Relaxed structures: KMo3Te3

Films of KMo3Te3 with (0001) faces were cut to different thicknesses. Each has the bulk's composition, and bare surfaces. Indices refer to the conventional cell of the ordered crystal (P63/m). The in-plane lattice was held at the bulk's, and all atoms relaxed.

KMo3Te3 (P63/m), relaxed in PBEsol (Quantum ESPRESSO):
{"group": "P6_3/m", "cell": {"a": 9.595, "c": 4.562}, "sites": [["K", "2c", "1/3", "2/3", 0.25], ["Mo", "6h", 0.0292, 0.8586, 0.25], ["Te", "6h", 0.0607, 0.6954, 0.75]]}

The (0001) surface of KMo3Te3 (P63/m), 4.6 Å film, relaxed in PBEsol (Quantum ESPRESSO):
14
Lattice="9.605 0 0 -4.8025 8.3182 0 0 0 15.281" pbc="T T F"
Te 1.523 2.735 6.393
Te -3.195 5.631 6.393
Te 1.672 8.27 6.393
Mo 1.479 0.022 6.59
Mo 8.846 1.27 6.59
Mo 4.082 7.026 6.59
K 4.803 2.773 7.534
K 0 5.545 7.747
Mo 0.72 1.292 8.691
Mo -4.044 7.049 8.691
Mo 3.324 8.296 8.691
Te 3.131 0.048 8.888
Te 7.998 2.687 8.888
Te 3.279 5.583 8.888

The (0001) surface of KMo3Te3 (P63/m), 6.8 Å film, relaxed in PBEsol (Quantum ESPRESSO):
21
Lattice="9.605 0 0 -4.8025 8.3182 0 0 0 17.562" pbc="T T F"
Te 1.212 2.935 6.388
Te -2.867 5.801 6.388
Te 1.655 7.901 6.388
K 4.803 2.773 6.489
Mo 1.392 0.181 6.576
Mo 8.752 1.116 6.576
Mo 4.263 7.022 6.576
Te 3.188 0.433 8.781
Mo 0.609 1.474 8.781
Te 7.636 2.544 8.781
Te 3.584 5.341 8.781
K 0 5.545 8.781
Mo -3.83 7.054 8.781
Mo 3.221 8.109 8.781
Mo 1.392 0.181 10.986
Mo 8.752 1.116 10.986
Mo 4.263 7.022 10.986
K 4.803 2.773 11.073
Te 1.212 2.935 11.174
Te -2.867 5.801 11.174
Te 1.655 7.901 11.174

The (0001) surface of KMo3Te3 (P63/m), 9.1 Å film, relaxed in PBEsol (Quantum ESPRESSO):
28
Lattice="9.605 0 0 -4.8025 8.3182 0 0 0 19.843" pbc="T T F"
Te 1.193 2.941 6.391
Te -2.852 5.815 6.391
Te 1.659 7.881 6.391
K 4.803 2.773 6.454
Mo 1.378 0.176 6.552
Mo 8.763 1.105 6.552
Mo 4.266 7.037 6.552
K 0 5.545 8.464
Te 3.192 0.523 8.78
Mo 0.55 1.463 8.792
Te 7.556 2.503 8.78
Te 3.659 5.293 8.78
Mo -3.811 7.111 8.792
Mo 3.261 8.063 8.792
Mo 1.541 0.255 11.051
Mo 8.613 1.207 11.051
Te 1.143 3.026 11.063
Te -2.754 5.815 11.063
Mo 4.253 6.856 11.051
Te 1.611 7.795 11.063
K 4.803 2.773 11.379
Mo 0.537 1.282 13.291
Mo -3.961 7.213 13.291
Mo 3.424 8.142 13.291
K 0 5.545 13.389
Te 3.144 0.438 13.452
Te 7.654 2.504 13.452
Te 3.61 5.377 13.452

The (0001) surface of KMo3Te3 (P63/m), 11.4 Å film, relaxed in PBEsol (Quantum ESPRESSO):
35
Lattice="9.605 0 0 -4.8025 8.3182 0 0 0 22.124" pbc="T T F"
Te 1.195 2.935 6.388
Te -2.858 5.816 6.388
Te 1.664 7.885 6.388
K 4.803 2.773 6.481
Mo 1.396 0.186 6.581
Mo 8.746 1.116 6.581
Mo 4.265 7.016 6.581
K 0 5.545 8.502
Te 3.198 0.48 8.791
Mo 0.571 1.455 8.771
Te 7.591 2.53 8.791
Te 3.619 5.309 8.791
Mo -3.828 7.096 8.771
Mo 3.257 8.085 8.771
Mo 1.497 0.245 11.062
Mo 8.645 1.174 11.062
K 4.803 2.773 11.062
Te 1.155 3.057 11.062
Te -2.733 5.789 11.062
Mo 4.266 6.9 11.062
Te 1.577 7.79 11.062
Te 3.198 0.48 13.333
Te 7.591 2.53 13.333
Te 3.619 5.309 13.333
Mo 0.571 1.455 13.353
Mo -3.828 7.096 13.353
Mo 3.257 8.085 13.353
K 0 5.545 13.622
Mo 1.396 0.186 15.543
Mo 8.746 1.116 15.543
Mo 4.265 7.016 15.543
K 4.803 2.773 15.643
Te 1.195 2.935 15.736
Te -2.858 5.816 15.736
Te 1.664 7.885 15.736
